Relaxed structures: GaAl6Sb7

Biaxial strain was applied to GaAl6Sb7 in the (001) plane. Positive strain is tensile. The atoms and the rest of the lattice relaxed, so that the only stress is the imposed one.

GaAl6Sb7 (I-4m2), -0.5% biaxial strain in the (001) plane, relaxed in PBEsol (VASP):
{"group": "I-4m2", "cell": {"a": 4.34, "c": 43.242}, "sites": [["Al", "4e", 0, 0, 0.1426], ["Al", "4e", 0, 0, 0.2858], ["Al", "4e", 0, 0, 0.429], ["Ga", "2a", 0, 0, 0], ["Sb", "2d", 0, 0.5, 0.75], ["Sb", "4f", 0, 0.5, 0.0352], ["Sb", "4f", 0, 0.5, 0.1784], ["Sb", "4f", 0, 0.5, 0.6068]]}

GaAl6Sb7 (I-4m2), +0.5% biaxial strain in the (001) plane, relaxed in PBEsol (VASP):
{"group": "I-4m2", "cell": {"a": 4.384, "c": 42.812}, "sites": [["Al", "4e", 0, 0, 0.1426], ["Al", "4e", 0, 0, 0.2858], ["Al", "4e", 0, 0, 0.429], ["Ga", "2a", 0, 0, 0], ["Sb", "2d", 0, 0.5, 0.75], ["Sb", "4f", 0, 0.5, 0.0353], ["Sb", "4f", 0, 0.5, 0.1784], ["Sb", "4f", 0, 0.5, 0.6068]]}

GaAl6Sb7 (I-4m2), +1% biaxial strain in the (001) plane, relaxed in PBEsol (VASP):
{"group": "I-4m2", "cell": {"a": 4.406, "c": 42.594}, "sites": [["Al", "4e", 0, 0, 0.1426], ["Al", "4e", 0, 0, 0.2858], ["Al", "4e", 0, 0, 0.429], ["Ga", "2a", 0, 0, 0], ["Sb", "2d", 0, 0.5, 0.75], ["Sb", "4f", 0, 0.5, 0.0353], ["Sb", "4f", 0, 0.5, 0.1784], ["Sb", "4f", 0, 0.5, 0.6068]]}

GaAl6Sb7 (I-4m2), +1% biaxial strain in the (001) plane, other dimensions held, relaxed in PBEsol (VASP):
{"group": "I-4m2", "cell": {"a": 4.406, "c": 43.028}, "sites": [["Al", "4e", 0, 0, 0.1426], ["Al", "4e", 0, 0, 0.2858], ["Al", "4e", 0, 0, 0.429], ["Ga", "2a", 0, 0, 0], ["Sb", "2d", 0, 0.5, 0.75], ["Sb", "4f", 0, 0.5, 0.0353], ["Sb", "4f", 0, 0.5, 0.1784], ["Sb", "4f", 0, 0.5, 0.6068]]}
